Relaxed structures from a DFT study of Ag on C's site in SiC (F-43m)

They can include metastable forms and reference structures, such as a clean host or a free molecule. Learned potentials proposed many of the starting structures, and made any amorphous part.

A periodic cell (AgC35Si36, charge -3), relaxed in r2SCAN:
72
Lattice="0 -4.3567 8.7134 8.7134 0 4.3567 -4.3567 8.7134 0" pbc="T T T"
Ag 1.375 1.068 0.98
C -1.139 3.31 1.079
Si -0.08 2.281 2.228
Si -2.2 4.375 2.186
Si 0.011 6.5 2.196
Si 2.387 -0.272 2.453
C -1.096 1.098 3.282
C 1.09 3.31 3.294
C -1.098 5.425 3.28
C 3.262 5.44 3.271
C 1.099 7.604 3.273
C 1.052 -1.189 3.372
C 3.331 1.097 3.358
Si 2.182 2.194 4.347
Si 4.163 8.598 4.259
Si -0.004 0.007 4.36
Si 4.381 -0.014 4.388
Si -2.173 2.18 4.363
Si 6.529 2.184 4.354
Si -0.02 4.37 4.387
Si 4.351 4.36 4.353
Si -2.175 6.494 4.402
Si 2.156 6.495 4.361
C 3.267 -1.093 5.447
C 1.089 1.127 5.416
C 3.268 3.278 5.448
C 5.474 1.09 5.465
C -1.104 3.271 5.454
C -3.28 5.415 5.486
C 1.069 5.452 5.461
C 5.425 5.459 5.454
C 3.205 7.562 5.459
Si -0.024 -2.174 6.533
Si 2.189 0.043 6.499
Si 6.554 0.007 6.548
Si -0.015 2.187 6.534
Si 4.363 2.19 6.534
Si 2.171 4.362 6.543
Si 4.344 -2.167 6.557
Si -2.197 4.341 6.561
Si 4.334 6.533 6.553
C 1.024 -0.972 7.508
C 5.465 -1.083 7.624
C -1.108 1.103 7.62
C 3.269 1.118 7.61
C -3.299 3.234 7.615
C 1.08 3.266 7.623
C 5.446 3.273 7.631
C -1.085 5.42 7.594
C 3.256 5.432 7.635
Si 2.426 -1.786 8.411
Si 6.524 -2.179 8.709
Si -0.019 0.018 8.701
Si 4.38 0.037 8.685
Si -2.191 2.184 8.716
Si 2.173 2.173 8.703
Si -0.034 4.344 8.713
Si 4.347 4.351 8.723
C 5.406 -3.272 9.787
C 7.606 -1.088 9.797
C 3.35 -0.988 9.834
C 1.106 1.06 9.804
C 5.461 1.104 9.792
C -1.028 3.174 9.796
C 3.252 3.254 9.798
Si 4.334 -2.179 10.891
Si 2.19 -0.002 10.894
Si 6.529 0.009 10.891
Si 4.342 2.151 10.874
Si 2.139 4.344 10.859
C 7.545 -3.271 11.921
C 5.444 -1.088 11.98

A periodic cell (AgC35Si36, charge -3, atomic moments summing to 0.8 μB), relaxed in r2SCAN:
72
Lattice="0 -4.3567 8.7134 8.7134 0 4.3567 -4.3567 8.7134 0" pbc="T T T"
C -1.13 3.308 1.098
Si -2.204 4.375 2.186
Si 2.185 4.352 2.189
Si 0.011 6.492 2.19
Si -0.077 2.275 2.267
Si 2.344 -0.149 2.392
C 1.072 -1.148 3.337
C -1.1 1.095 3.302
C 1.091 3.316 3.316
C -1.099 5.429 3.287
C 3.257 5.438 3.274
C 1.088 7.601 3.272
C 3.345 1.091 3.368
Si -0.002 0.008 4.371
Si 4.397 -0.01 4.404
Si -2.184 2.179 4.379
Si 2.187 2.192 4.365
Si 6.532 2.184 4.366
Si -0.014 4.37 4.403
Si 4.347 4.361 4.366
Si -2.179 6.501 4.401
Si 2.158 6.5 4.37
C 3.268 -1.093 5.432
C 1.093 1.112 5.43
C 5.477 1.091 5.476
C -1.103 3.266 5.454
C 3.266 3.275 5.454
C -3.284 5.423 5.481
C 1.074 5.449 5.464
C 5.42 5.456 5.458
C 3.214 7.574 5.452
Si -0.031 -2.181 6.538
Si 2.201 0.026 6.512
Si 6.565 0.005 6.544
Si -0.013 2.182 6.531
Si 4.362 2.193 6.533
Si 2.168 4.359 6.539
Si 4.335 6.54 6.542
Si 4.348 -2.159 6.551
Si -2.202 4.331 6.552
C 5.479 -1.088 7.622
C 1.026 -1.004 7.551
C -1.103 1.097 7.628
C 3.272 1.12 7.616
C -3.297 3.193 7.585
C 1.079 3.258 7.63
C 5.445 3.272 7.637
C -1.075 5.394 7.59
C 3.258 5.437 7.635
Si 2.541 -1.751 8.345
Si 6.529 -2.179 8.719
Si -0.019 0.014 8.722
Si 4.373 0.013 8.687
Si -2.196 2.175 8.724
Si 2.177 2.174 8.713
Si -0.031 4.334 8.721
Si 4.342 4.35 8.729
Ag 1.312 -3.225 9.589
C 5.402 -3.274 9.778
C 7.613 -1.087 9.803
C 1.107 1.063 9.807
C 5.447 1.09 9.783
C -1.056 3.194 9.82
C 3.251 3.254 9.8
C 3.339 -1.017 9.858
Si 2.126 4.342 10.849
Si 4.352 -2.182 10.901
Si 6.527 0.01 10.886
Si 4.335 2.137 10.862
C 7.515 -3.269 11.9
C 5.447 -1.082 11.989
Si 4.146 4.216 12.903

A periodic cell (AgC35Si36, charge -1), relaxed in r2SCAN:
72
Lattice="0 -4.3567 8.7134 8.7134 0 4.3567 -4.3567 8.7134 0" pbc="T T T"
C -1.109 3.273 1.099
Si 2.179 4.348 2.191
Si -2.197 4.36 2.194
Si 0.006 6.49 2.198
Si -0.094 2.221 2.279
Si 2.341 -0.09 2.4
C 1.079 -1.125 3.319
C -1.104 1.075 3.312
C 1.09 3.272 3.29
C -1.099 5.419 3.284
C 3.255 5.434 3.273
C 1.086 7.595 3.271
C 3.356 1.092 3.386
Si 0.004 -0.002 4.381
Si 4.405 -0.016 4.406
Si 2.191 2.183 4.375
Si 6.526 2.174 4.356
Si -0.015 4.349 4.388
Si 4.347 4.356 4.36
Si -2.179 6.501 4.388
Si 2.154 6.491 4.36
C 3.272 -1.102 5.424
C 1.098 1.101 5.445
C 5.481 1.085 5.479
C -1.104 3.253 5.454
C 3.269 3.276 5.457
C -3.284 5.424 5.471
C 1.076 5.436 5.452
C 5.427 5.444 5.46
C 3.217 7.572 5.451
Si -0.031 -2.188 6.538
Si 4.356 -2.167 6.548
Si 2.211 0.011 6.524
Si -0.009 2.175 6.544
Si 4.364 2.189 6.54
Si -2.206 4.327 6.546
Si 2.172 4.356 6.548
Si 4.344 6.535 6.545
Si 6.559 -0.006 6.551
C 5.485 -1.094 7.624
C 1.028 -1.048 7.584
C -1.106 1.096 7.636
C 3.273 1.121 7.62
C -3.304 3.227 7.612
C 1.077 3.259 7.631
C 5.448 3.263 7.64
C -1.074 5.378 7.586
C 3.263 5.438 7.635
Si 2.634 -1.706 8.273
Si 6.531 -2.181 8.716
Si -0.016 0.008 8.719
Si 4.373 0.009 8.683
Si -2.201 2.176 8.731
Si 2.173 2.173 8.705
Si 6.524 2.172 8.736
Si -0.029 4.335 8.718
Si 4.343 4.344 8.723
Ag 1.331 -3.179 9.517
C 5.398 -3.273 9.778
C 7.613 -1.089 9.809
C 1.098 1.068 9.808
C 5.44 1.087 9.799
C -1.079 3.221 9.832
C 3.248 3.253 9.8
C 3.323 -1.038 9.862
Si 2.115 4.336 10.845
Si 4.355 -2.186 10.912
Si 6.526 0.003 10.899
Si 4.333 2.145 10.874
C 7.5 -3.27 11.884
C 5.445 -1.084 11.993
Si 4.105 4.242 12.904

A periodic cell (AgC35Si36, charge -1, atomic moments summing to 1 μB), relaxed in r2SCAN:
72
Lattice="0 -4.3567 8.7134 8.7134 0 4.3567 -4.3567 8.7134 0" pbc="T T T"
C -1.149 3.313 1.094
Si 2.179 4.345 2.195
Si -2.211 4.378 2.194
Si 0.018 6.486 2.194
Si -0.124 2.32 2.308
Si 2.324 -0.175 2.353
C 1.067 -1.14 3.32
C -1.115 1.094 3.305
C 3.312 1.085 3.329
C 1.086 3.322 3.326
C -1.1 5.432 3.287
C 3.256 5.436 3.275
C 1.089 7.6 3.271
Si -0.004 0.005 4.367
Si 4.387 -0.012 4.384
Si 2.175 2.189 4.359
Si 6.528 2.181 4.362
Si -0.017 4.373 4.403
Si 4.347 4.356 4.357
Si -2.184 6.507 4.391
Si 2.155 6.5 4.364
C 3.268 -1.093 5.421
C 1.091 1.107 5.434
C 3.265 3.273 5.447
C 3.223 7.583 5.449
C 5.465 1.09 5.47
C -1.105 3.263 5.457
C -3.28 5.423 5.475
C 1.075 5.457 5.469
C 5.419 5.457 5.457
Si -0.023 -2.185 6.538
Si 2.2 0.018 6.518
Si 6.555 0.003 6.549
Si -0.012 2.179 6.538
Si 4.359 2.196 6.539
Si 2.168 4.354 6.545
Si 4.333 6.534 6.547
Si 4.355 -2.15 6.558
Si -2.201 4.327 6.556
C 5.487 -1.086 7.627
C 1.023 -1.028 7.559
C -1.104 1.09 7.625
C 3.271 1.123 7.616
C -3.295 3.201 7.594
C 1.079 3.256 7.627
C 5.442 3.272 7.638
C -1.067 5.388 7.594
C 3.26 5.432 7.636
Si 2.6 -1.715 8.278
Si 6.533 -2.179 8.713
Si -0.02 0.005 8.714
Si 4.369 0.004 8.68
Si -2.193 2.168 8.717
Si 2.173 2.173 8.705
Si 6.52 2.182 8.735
Si -0.017 4.33 8.717
Si 4.342 4.343 8.725
Ag 1.315 -3.112 9.61
C 5.417 -3.277 9.789
C 7.615 -1.092 9.805
C 1.104 1.057 9.804
C 5.442 1.086 9.792
C -1.05 3.19 9.817
C 3.25 3.251 9.804
C 3.326 -1.039 9.861
Si 4.358 -2.185 10.905
Si 6.525 0 10.892
Si 4.337 2.136 10.869
Si 2.14 4.337 10.867
C 7.556 -3.278 11.937
C 5.445 -1.09 11.99
Si 4.199 4.213 12.943

A periodic cell (AgC35Si36, charge +1), relaxed in r2SCAN:
72
Lattice="0 -4.3567 8.7134 8.7134 0 4.3567 -4.3567 8.7134 0" pbc="T T T"
C -1.128 3.284 1.097
Si -2.215 4.371 2.199
Si 2.173 4.354 2.189
Si 0.009 6.503 2.195
Si 2.297 -0.164 2.347
Si -0.197 2.304 2.374
C 1.057 -1.119 3.3
C -1.142 1.073 3.328
C 3.276 1.091 3.288
C 1.086 3.28 3.297
C -1.101 5.432 3.28
C 3.258 5.436 3.272
C 1.089 7.607 3.268
Si 4.191 8.553 4.244
Si -0.015 -0.004 4.39
Si 4.376 -0.015 4.368
Si 2.172 2.181 4.373
Si 6.515 2.176 4.368
Si 4.346 4.346 4.355
Si -0.019 4.363 4.394
Si -2.182 6.508 4.384
Si 2.157 6.501 4.351
C 3.268 -1.094 5.412
C 1.085 1.093 5.446
C 3.264 3.264 5.443
C 1.099 5.444 5.445
C 5.445 1.085 5.458
C -1.102 3.256 5.455
C -3.28 5.429 5.464
C 5.424 5.446 5.452
C 3.234 7.593 5.46
Si -0.013 -2.186 6.534
Si 4.383 -2.159 6.523
Si 2.209 0.018 6.52
Si 6.528 -0.003 6.548
Si -0.008 2.177 6.547
Si 4.354 2.194 6.539
Si -2.185 4.338 6.537
Si 2.175 4.344 6.542
Si 4.336 6.515 6.546
C 1.034 -1.067 7.599
C 5.486 -1.096 7.628
C -1.102 1.088 7.633
C 3.272 1.122 7.623
C -3.285 3.242 7.62
C 1.084 3.255 7.629
C 5.44 3.265 7.639
C -1.036 5.384 7.57
C 3.26 5.429 7.633
Si 2.688 -1.693 8.208
Si 6.541 -2.183 8.715
Si -0.014 0.01 8.721
Si 4.373 0.009 8.683
Si -2.193 2.161 8.721
Si 2.177 2.18 8.71
Si 0.006 4.339 8.711
Si 4.341 4.342 8.722
Si 6.501 2.184 8.752
Ag 1.311 -2.978 9.576
C 5.434 -3.274 9.8
C 7.612 -1.1 9.817
C 1.089 1.075 9.806
C 5.431 1.083 9.82
C -1.084 3.238 9.81
C 3.256 3.256 9.812
C 3.302 -1.066 9.858
Si 4.368 -2.183 10.901
Si 6.527 -0.008 10.904
Si 4.334 2.147 10.878
Si 2.151 4.336 10.875
C 7.593 -3.274 11.976
C 5.445 -1.099 11.992

A periodic cell (AgC35Si36, charge +1, atomic moments summing to 0.9 μB), relaxed in r2SCAN:
72
Lattice="0 -4.3567 8.7134 8.7134 0 4.3567 -4.3567 8.7134 0" pbc="T T T"
C -1.123 3.292 1.088
Si -2.211 4.376 2.192
Si 2.174 4.354 2.181
Si 0.02 6.493 2.195
Si -0.148 2.28 2.299
Si 2.369 -0.183 2.429
C 1.072 -1.141 3.332
C -1.115 1.082 3.307
C 1.089 3.273 3.28
C -1.096 5.43 3.283
C 3.257 5.436 3.269
C 1.092 7.607 3.271
C 3.336 1.093 3.351
Si -0.003 0.002 4.378
Si 4.405 -0.009 4.398
Si 2.186 2.187 4.367
Si 6.513 2.185 4.358
Si -0.014 4.355 4.382
Si 4.347 4.356 4.36
Si -2.179 6.497 4.401
Si 2.156 6.499 4.356
C 3.274 -1.094 5.44
C 1.085 1.114 5.431
C 1.092 5.434 5.445
C 5.469 1.093 5.474
C -1.103 3.262 5.454
C 3.266 3.272 5.451
C -3.284 5.426 5.472
C 5.424 5.453 5.454
C 3.228 7.594 5.456
Si -0.025 -2.179 6.523
Si 2.191 0.044 6.495
Si 6.538 0.003 6.548
Si -0.008 2.183 6.541
Si 4.362 2.193 6.538
Si -2.201 4.34 6.537
Si 2.178 4.351 6.545
Si 0.028 6.544 6.52
Si 4.346 6.53 6.547
C 5.463 -1.091 7.626
C 1.042 -1.026 7.559
C -1.105 1.099 7.631
C 3.27 1.107 7.618
C -3.292 3.246 7.621
C 1.081 3.263 7.628
C 5.44 3.271 7.638
C -1.064 5.405 7.586
C 3.259 5.442 7.633
Si 2.549 -1.769 8.306
Si 6.532 -2.178 8.716
Si -0.014 0.017 8.714
Si 4.38 0.022 8.695
Si -2.195 2.172 8.73
Si 2.171 2.175 8.708
Si 6.512 2.187 8.741
Si -0.004 4.342 8.718
Si 4.34 4.352 8.723
Ag 1.325 -3.201 9.634
C 5.416 -3.268 9.786
C 3.304 -1.059 9.837
C 7.609 -1.084 9.805
C 1.098 1.069 9.802
C 5.436 1.092 9.811
C -1.062 3.221 9.816
C 3.249 3.258 9.802
Si 4.366 -2.185 10.905
Si 6.528 0.004 10.901
Si 4.333 2.152 10.874
Si 2.131 4.346 10.854
C 7.541 -3.259 11.923
C 5.439 -1.082 11.987
Si 4.134 4.23 12.912

A periodic cell (AgC35Si36, charge +3), relaxed in r2SCAN:
72
Lattice="0 -4.3567 8.7134 8.7134 0 4.3567 -4.3567 8.7134 0" pbc="T T T"
Ag 1.1 1.078 1.088
C -1.121 3.304 1.075
Si -2.222 4.395 2.193
Si 0.036 6.493 2.184
Si 2.431 -0.25 2.432
Si -0.239 2.422 2.413
C 1.073 -1.119 3.302
C -1.116 1.084 3.299
C 3.303 1.104 3.298
C 1.106 3.299 3.294
C -1.09 5.445 3.275
C 3.267 5.438 3.264
C 1.091 7.617 3.266
Si 2.151 6.491 4.344
Si 0 0.008 4.383
Si 4.401 -0.007 4.392
Si 2.183 2.188 4.377
Si 6.511 2.184 4.359
Si -0.013 4.38 4.395
Si 4.354 4.353 4.355
Si -2.171 6.5 4.402
C 3.275 -1.088 5.448
C 1.082 1.108 5.436
C 3.272 3.271 5.445
C 1.104 5.438 5.45
C 5.431 5.457 5.44
C 5.456 1.101 5.46
C -1.094 3.27 5.454
C -3.278 5.434 5.458
C 3.235 7.598 5.458
Si -0.005 -2.176 6.511
Si 2.193 0.048 6.497
Si 6.522 0.01 6.537
Si -0.003 2.186 6.541
Si 4.357 2.191 6.537
Si 2.189 4.35 6.542
Si -2.187 4.356 6.524
Si 4.35 6.517 6.537
Si 0.044 6.55 6.509
C 1.073 -1.054 7.587
C 5.452 -1.085 7.623
C -1.091 1.092 7.622
C 3.272 1.095 7.619
C -3.261 3.236 7.598
C 1.089 3.267 7.621
C 5.441 3.274 7.63
C -1.063 5.436 7.594
C 3.265 5.448 7.627
Si 2.418 -1.928 8.465
Si 6.542 -2.173 8.709
Si 0 0.026 8.71
Si 4.39 0.034 8.694
Si -2.183 2.155 8.713
Si 2.179 2.18 8.703
Si 0.022 4.357 8.706
Si 4.345 4.358 8.714
Si 6.5 2.201 8.752
C 5.439 -3.26 9.786
C 3.301 -1.062 9.815
C 7.621 -1.085 9.802
C 1.102 1.078 9.793
C 5.448 1.086 9.815
C -1.059 3.235 9.786
C 3.262 3.262 9.799
Si 2.142 4.345 10.848
Si 4.385 -2.177 10.888
Si 2.181 0.013 10.885
Si 6.539 -0.003 10.899
Si 4.337 2.141 10.855
C 7.586 -3.25 11.949
C 5.445 -1.086 11.982
Si 4.106 4.117 12.824

A periodic cell (AgC35Si36, charge -2, atomic moments summing to 0.5 μB), relaxed in r2SCAN:
72
Lattice="0 -4.3567 8.7134 8.7134 0 4.3567 -4.3567 8.7134 0" pbc="T T T"
C -1.13 3.307 1.085
Si -0.083 2.268 2.242
Si 2.188 4.349 2.186
Si -2.197 4.376 2.188
Si 0.021 6.486 2.197
Si 2.373 -0.194 2.417
C 1.071 -1.16 3.345
C -1.092 1.095 3.289
C 1.093 3.301 3.297
C -1.094 5.425 3.285
C 3.262 5.437 3.272
C 1.099 7.6 3.273
C 3.349 1.087 3.373
Si 0.005 0.007 4.362
Si 4.4 -0.013 4.399
Si -2.177 2.177 4.366
Si 2.19 2.189 4.355
Si 6.534 2.183 4.354
Si -0.013 4.364 4.39
Si 4.353 4.359 4.354
Si -2.175 6.498 4.396
Si 2.162 6.497 4.363
C 3.274 -1.097 5.432
C 1.097 1.119 5.425
C 3.271 3.278 5.449
C 5.485 1.09 5.472
C -1.102 3.264 5.453
C -3.278 5.419 5.48
C 1.075 5.452 5.463
C 5.427 5.456 5.455
C 3.223 7.581 5.451
Si -0.026 -2.177 6.53
Si 2.202 0.03 6.506
Si -0.008 2.184 6.536
Si 4.367 2.192 6.535
Si 2.174 4.36 6.544
Si 4.343 6.538 6.548
Si 4.348 -2.161 6.563
Si 6.564 0.005 6.551
Si -2.2 4.331 6.555
C 1.02 -0.996 7.529
C 5.482 -1.087 7.624
C -1.104 1.1 7.622
C 3.275 1.122 7.611
C -3.298 3.226 7.609
C 1.083 3.263 7.627
C 5.451 3.271 7.632
C -1.079 5.394 7.596
C 3.264 5.436 7.634
Si 2.535 -1.731 8.312
Si 6.531 -2.179 8.711
Si -0.016 0.017 8.707
Si 4.369 0.012 8.68
Si -2.189 2.179 8.722
Si 2.18 2.173 8.702
Si -0.028 4.335 8.718
Si 4.349 4.348 8.721
Ag 1.387 -3.221 9.616
C 5.41 -3.276 9.784
C 7.613 -1.085 9.797
C 1.114 1.061 9.803
C 5.45 1.093 9.788
C -1.035 3.179 9.815
C 3.255 3.255 9.799
C 3.331 -1.028 9.852
Si 4.347 -2.19 10.903
Si 6.529 0.007 10.89
Si 4.341 2.144 10.871
Si 2.137 4.341 10.856
C 7.536 -3.27 11.908
C 5.447 -1.087 11.984
Si 4.165 4.258 12.945

A periodic cell (AgC35Si36, charge -2, atomic moments summing to 1.3 μB), relaxed in r2SCAN:
72
Lattice="0 -4.3567 8.7134 8.7134 0 4.3567 -4.3567 8.7134 0" pbc="T T T"
C -1.145 3.314 1.097
Si 2.18 4.347 2.192
Si -2.211 4.38 2.19
Si 0.016 6.493 2.191
Si -0.124 2.316 2.316
Si 2.324 -0.181 2.368
C 1.064 -1.148 3.331
C -1.118 1.093 3.315
C 3.316 1.088 3.329
C 1.088 3.324 3.329
C -1.098 5.434 3.287
C 3.259 5.437 3.271
C 1.092 7.604 3.271
Si -0.009 0.006 4.376
Si 4.388 -0.01 4.386
Si 2.181 2.19 4.364
Si 6.528 2.181 4.368
Si -0.013 4.378 4.408
Si 4.347 4.357 4.362
Si -2.179 6.504 4.398
Si 2.162 6.504 4.367
C 3.267 -1.09 5.425
C 1.091 1.108 5.431
C 3.268 3.271 5.449
C 3.227 7.589 5.448
C 5.465 1.09 5.472
C -1.098 3.265 5.455
C -3.281 5.423 5.477
C 1.086 5.455 5.465
C 5.418 5.457 5.457
Si -0.027 -2.184 6.534
Si 4.357 -2.152 6.544
Si 2.199 0.023 6.514
Si 6.557 0.005 6.545
Si -0.013 2.178 6.535
Si 4.358 2.193 6.535
Si -2.195 4.33 6.546
Si 2.171 4.354 6.538
Si 4.332 6.534 6.542
C 5.483 -1.088 7.624
C 1.024 -1.018 7.553
C -1.105 1.092 7.627
C 3.27 1.12 7.617
C -3.292 3.193 7.58
C 1.082 3.257 7.627
C 5.442 3.271 7.638
C -1.059 5.389 7.579
C 3.259 5.433 7.634
Si 2.573 -1.745 8.299
Si 6.533 -2.182 8.716
Si -0.02 0.007 8.72
Si 4.364 0.003 8.683
Si -2.195 2.169 8.72
Si 2.173 2.172 8.712
Si 6.521 2.182 8.744
Si -0.019 4.331 8.717
Si 4.341 4.346 8.729
Ag 1.301 -3.132 9.633
C 5.414 -3.276 9.784
C 7.61 -1.094 9.805
C 1.102 1.059 9.806
C 5.44 1.085 9.788
C -1.054 3.196 9.815
C 3.25 3.252 9.801
C 3.325 -1.038 9.857
Si 4.359 -2.183 10.901
Si 6.526 0.004 10.886
Si 4.336 2.135 10.86
Si 2.139 4.342 10.861
C 7.552 -3.275 11.934
C 5.447 -1.089 11.988
Si 4.203 4.21 12.927

A periodic cell (AgC35Si36, atomic moments summing to 0.5 μB), relaxed in r2SCAN:
72
Lattice="0 -4.3567 8.7134 8.7134 0 4.3567 -4.3567 8.7134 0" pbc="T T T"
C -1.121 3.282 1.094
Si 2.179 4.346 2.185
Si -2.204 4.368 2.193
Si 0.016 6.494 2.193
Si -0.146 2.262 2.314
Si 2.332 -0.133 2.375
C 1.076 -1.127 3.31
C -1.118 1.075 3.317
C 3.331 1.089 3.341
C 1.09 3.27 3.287
C -1.094 5.424 3.279
C 3.26 5.434 3.267
C 1.094 7.601 3.266
Si 0.001 -0.005 4.38
Si 4.399 -0.016 4.385
Si 2.188 2.179 4.367
Si 6.522 2.176 4.356
Si -0.012 4.353 4.386
Si 4.349 4.352 4.354
Si -2.175 6.503 4.384
Si 2.161 6.497 4.352
C 3.277 -1.1 5.414
C 1.096 1.098 5.439
C 3.269 3.27 5.446
C 1.092 5.439 5.444
C 3.233 7.585 5.449
C 5.471 1.086 5.47
C -1.099 3.253 5.451
C -3.277 5.425 5.465
C 5.428 5.447 5.453
Si -0.021 -2.187 6.529
Si 4.373 -2.164 6.534
Si 2.213 0.014 6.515
Si 6.55 -0.007 6.547
Si -0.004 2.175 6.541
Si 4.363 2.192 6.536
Si -2.193 4.33 6.539
Si 2.177 4.348 6.542
Si 4.345 6.529 6.544
C 1.033 -1.055 7.58
C 5.491 -1.096 7.622
C -1.102 1.092 7.631
C 3.275 1.121 7.616
C -3.293 3.237 7.615
C 1.085 3.255 7.625
C 5.447 3.265 7.636
C -1.053 5.378 7.576
C 3.266 5.433 7.629
Si 2.661 -1.699 8.229
Si 6.541 -2.183 8.711
Si -0.012 0.005 8.714
Si 4.373 0.003 8.678
Si -2.193 2.172 8.725
Si 2.178 2.175 8.703
Si 6.516 2.178 8.74
Si -0.008 4.332 8.711
Si 4.345 4.343 8.719
Ag 1.338 -3.08 9.555
C 5.418 -3.274 9.782
C 7.615 -1.093 9.807
C 1.099 1.066 9.801
C 5.435 1.084 9.804
C -1.07 3.222 9.82
C 3.255 3.253 9.801
C 3.313 -1.061 9.856
Si 4.367 -2.186 10.904
Si 6.529 -0.002 10.897
Si 4.337 2.148 10.873
Si 2.135 4.337 10.854
C 7.545 -3.272 11.921
C 5.447 -1.09 11.989
Si 4.155 4.232 12.929

A periodic cell (AgC35Si36, charge +2, atomic moments summing to 0.4 μB), relaxed in r2SCAN:
72
Lattice="0 -4.3567 8.7134 8.7134 0 4.3567 -4.3567 8.7134 0" pbc="T T T"
C -1.12 3.282 1.095
Si -2.218 4.375 2.199
Si 2.17 4.36 2.182
Si 0.012 6.499 2.193
Si 2.309 -0.18 2.364
Si -0.193 2.316 2.37
C 1.061 -1.125 3.307
C -1.133 1.075 3.317
C 3.278 1.09 3.289
C 1.087 3.28 3.291
C -1.101 5.435 3.281
C 3.261 5.432 3.268
C 1.087 7.607 3.269
Si 4.171 8.535 4.226
Si 2.156 6.495 4.349
Si -0.011 -0.002 4.388
Si 4.383 -0.01 4.373
Si 2.174 2.183 4.372
Si 6.513 2.176 4.366
Si 4.347 4.346 4.359
Si -0.018 4.366 4.391
Si -2.183 6.502 4.393
C 3.271 -1.092 5.429
C 1.078 1.105 5.44
C 3.263 3.263 5.447
C 1.101 5.436 5.444
C 5.447 1.088 5.458
C -1.101 3.264 5.458
C -3.28 5.43 5.466
C 5.426 5.444 5.45
C 3.232 7.586 5.464
Si -0.012 -2.186 6.527
Si 2.196 0.044 6.496
Si 6.525 0.002 6.541
Si -0.011 2.179 6.547
Si 4.358 2.191 6.536
Si -2.194 4.344 6.536
Si 2.178 4.344 6.544
Si 0.044 6.547 6.505
Si 4.34 6.509 6.548
C 1.051 -1.055 7.59
C 5.469 -1.093 7.627
C -1.099 1.085 7.634
C 3.27 1.109 7.622
C -3.28 3.24 7.622
C 1.082 3.259 7.629
C 5.437 3.266 7.64
C -1.049 5.405 7.584
C 3.258 5.433 7.635
Si 2.642 -1.722 8.249
Si 6.539 -2.184 8.719
Si -0.009 0.014 8.723
Si 4.393 0.034 8.695
Si -2.192 2.155 8.723
Si 2.171 2.177 8.711
Si 0.01 4.343 8.718
Si 4.34 4.348 8.725
Si 6.504 2.19 8.753
Ag 1.293 -3.039 9.595
C 5.435 -3.272 9.798
C 3.305 -1.06 9.84
C 7.614 -1.095 9.813
C 1.09 1.075 9.804
C 5.442 1.089 9.823
C -1.085 3.239 9.808
C 3.254 3.255 9.809
Si 4.374 -2.186 10.898
Si 6.531 -0.007 10.906
Si 4.335 2.148 10.875
Si 2.148 4.338 10.871
C 7.593 -3.27 11.972
C 5.442 -1.096 11.989

A periodic cell (AgC35Si36, charge +1), relaxed in r2SCAN:
72
Lattice="0 -4.3567 8.7134 8.7134 0 4.3567 -4.3567 8.7134 0" pbc="T T T"
Ag 1.057 1.442 1.098
C -1.162 3.305 1.063
Si -2.237 4.381 2.191
Si 0.001 6.508 2.174
Si 2.285 -0.151 2.288
Si -0.399 2.469 2.547
C 1.055 -1.111 3.276
C 3.264 1.086 3.267
C 1.099 3.291 3.292
C 3.246 5.438 3.258
C -1.114 5.45 3.264
C 1.075 7.612 3.254
C -1.207 1.045 3.357
Si 4.333 4.349 4.346
Si 2.15 6.508 4.334
Si -0.032 -0.01 4.37
Si 4.362 -0.014 4.359
Si 2.163 2.176 4.357
Si 6.498 2.176 4.352
Si -0.038 4.366 4.373
Si -2.196 6.519 4.371
C 3.257 -1.094 5.426
C 1.066 1.095 5.425
C 5.432 1.085 5.447
C 3.253 3.26 5.432
C -3.29 5.433 5.448
C 1.094 5.442 5.418
C 5.406 5.455 5.438
C 3.219 7.601 5.443
C -1.113 3.26 5.452
Si -0.022 -2.187 6.519
Si 2.178 0.024 6.498
Si 6.505 -0.009 6.539
Si -0.021 2.179 6.533
Si 4.335 2.184 6.528
Si -2.196 4.343 6.526
Si 2.167 4.347 6.523
Si 0.028 6.539 6.491
Si 4.32 6.527 6.531
C -1.015 5.399 7.526
C 1.054 -1.066 7.576
C 5.434 -1.097 7.616
C -1.11 1.084 7.617
C 3.256 1.09 7.612
C -3.289 3.244 7.606
C 1.083 3.253 7.61
C 5.404 3.268 7.626
C 3.243 5.441 7.617
Si 2.525 -1.911 8.355
Si 6.522 -2.179 8.701
Si -0.021 0.009 8.703
Si 4.368 0.018 8.69
Si -2.202 2.161 8.705
Si 2.168 2.174 8.696
Si 0.004 4.338 8.689
Si 4.321 4.352 8.709
Si 6.472 2.192 8.751
C 5.424 -3.275 9.785
C 3.299 -1.065 9.818
C 7.599 -1.101 9.807
C 1.08 1.072 9.788
C 5.41 1.091 9.825
C -1.084 3.236 9.782
C 3.243 3.258 9.799
Si 4.358 -2.186 10.884
Si 2.167 0.002 10.882
Si 6.512 -0.007 10.893
Si 4.32 2.156 10.877
Si 2.142 4.341 10.864
C 7.588 -3.268 11.965
C 5.425 -1.098 11.977
Si 4.208 4.209 12.947
